Relaxed structures: Hf2TaC3

One point defect at a time was put into Hf2TaC3: C vacancy (next to 3 Hf and 3 Ta); C vacancy (next to 6 Hf); Hf vacancy. The perfect cell has 24 atoms. Its lattice was held, and the atoms relaxed.

A neutral C vacancy (next to 3 Hf and 3 Ta) in Hf2TaC3 (P-3m1), 24-atom cell, relaxed in PBEsol (Quantum ESPRESSO):
{"group": "P3m1", "cell": {"a": 6.427, "c": 7.891}, "sites": [["C", "1b", "1/3", "2/3", 0.4954], ["C", "1c", "2/3", "1/3", 0.8418], ["C", "3d", 0.0002, 0.5001, 0.1591], ["C", "3d", 0.1658, 0.3317, 0.8432], ["C", "3d", 0.3316, 0.1658, 0.4986], ["Hf", "1a", 0, 0, 0.6693], ["Hf", "1c", "2/3", "1/3", 0.3305], ["Hf", "3d", 0.17, 0.34, 0.3358], ["Hf", "3d", 0.5001, 0.0001, 0.6693], ["Ta", "1b", "1/3", "2/3", 0.0027], ["Ta", "3d", 0.3459, 0.173, 0.9944]]}

A neutral C vacancy (next to 6 Hf) in Hf2TaC3 (P-3m1), 24-atom cell, relaxed in PBEsol (Quantum ESPRESSO):
{"group": "P-3m1", "cell": {"a": 6.427, "c": 7.891}, "sites": [["C", "2d", "1/3", "2/3", 0.8381], ["C", "3f", 0, 0.5, 0.5], ["C", "6i", 0.1662, 0.3325, 0.1597], ["Hf", "2d", "1/3", "2/3", 0.3337], ["Hf", "6i", 0.1708, 0.3416, 0.6758], ["Ta", "1a", 0, 0, 0], ["Ta", "3e", 0, 0.5, 0]]}

A neutral Hf vacancy in Hf2TaC3 (P-3m1), 24-atom cell, relaxed in PBEsol (Quantum ESPRESSO):
{"group": "P3m1", "cell": {"a": 6.427, "c": 7.891}, "sites": [["C", "1a", 0, 0, 0.8415], ["C", "1b", "1/3", "2/3", 0.161], ["C", "1c", "2/3", "1/3", 0.4976], ["C", "3d", 0.1715, 0.343, 0.5061], ["C", "3d", 0.339, 0.1695, 0.1511], ["C", "3d", 0.5002, 0.0004, 0.8414], ["Hf", "1b", "1/3", "2/3", 0.6732], ["Hf", "3d", 0.0016, 0.5008, 0.3328], ["Hf", "3d", 0.329, 0.1645, 0.6628], ["Ta", "1c", "2/3", "1/3", 0.9962], ["Ta", "3d", 0.1633, 0.3266, 0.0055]]}
